Relaxed structures: LiAgF2

The crystal structure of LiAgF2 was changed from Cm to R-3m, P63/mmc, C2/m or I-42d. The composition was held, and the atoms and the lattice relaxed within each structure's symmetry.

LiAgF2 (R-3m), relaxed in PBEsol (VASP):
{"group": "R-3m", "cell": {"a": 2.952, "c": 18.633}, "sites": [["Ag", "3a", 0, 0, 0], ["F", "6c", 0, 0, 0.1098], ["Li", "3b", 0, 0, 0.5]]}

LiAgF2 (P63/mmc), relaxed in PBEsol (VASP):
{"group": "P6_3/mmc", "cell": {"a": 2.939, "c": 11.491}, "sites": [["Ag", "2d", "1/3", "2/3", 0.75], ["F", "4f", "1/3", "2/3", 0.0954], ["Li", "2a", 0, 0, 0]]}

LiAgF2 (C2/m), relaxed in PBEsol (VASP):
{"group": "C2/m", "cell": {"a": 5.114, "b": 2.951, "c": 6.428, "beta": 104.9}, "sites": [["Ag", "2a", 0, 0, 0], ["F", "4i", 0.1116, 0, 0.3296], ["Li", "2d", 0, 0.5, 0.5]]}

LiAgF2 (I-42d), relaxed in PBEsol (VASP):
{"group": "I-42d", "cell": {"a": 5.328, "c": 7.004}, "sites": [["Ag", "4b", 0, 0, 0.5], ["F", "8d", 0.1763, 0.75, 0.125], ["Li", "4a", 0, 0, 0]]}
